TiCrB (P-62m)

This crystal was built from TiCrP (P-62m) by replacing P by B.

Method
Structure relaxed by PBE in the program GPAW. Relaxed separately: the machine-learned potential PET-OMat-S.

Computing times, on virtual CPUs of a shared server
Method | k-points | One run
PBE (GPAW) | 6×6×10 | 2.1 min on 4 CPUs
PET-OMat-S | n/a | under 1 s on 1 CPU
One run is the wall time to compute the 9-atom cell from scratch, at fixed geometry with those k-points, plus any analysis of its bands, orbitals and charges, which differs between methods.

The density of states is a broadened average over interpolated bands, and can be 20% or more from the value at the Fermi level itself. The spins were started parallel, and another order may lie lower.

Structure
The crystal is hexagonal (P-62m). Its primitive cell in extended XYZ format, in Å:
9
Lattice="6.0588 0 0 -3.0294 5.247 0 0 0 3.1257" pbc="T T T"
B 3.029 1.749 0
B 0 3.498 0
B 0 0 1.563
Ti 1.217 2.109 1.563
Ti 3.624 0 1.563
Ti -1.812 3.138 1.563
Cr -0.763 1.321 0
Cr 1.526 0 0
Cr 2.266 3.926 0

Properties
Formation energy (eV/atom): PBE gives −0.443, PET-OMat-S gives −0.447
Spin moment per atom (μB): PBE gives 0.25
Volume per atom (Å³): PBE gives 11.04, PET-OMat-S gives 11.04
Bulk modulus (GPa): PET-OMat-S gives 203
Density of states at E_F (states/eV per atom): PBE gives 0.78

It has no band gap in PBE, and the states at the Fermi level are mainly Cr d and Ti d.

Stability
At 0 K, PET-OMat-S finds no imaginary vibration in a supercell of 18 atoms.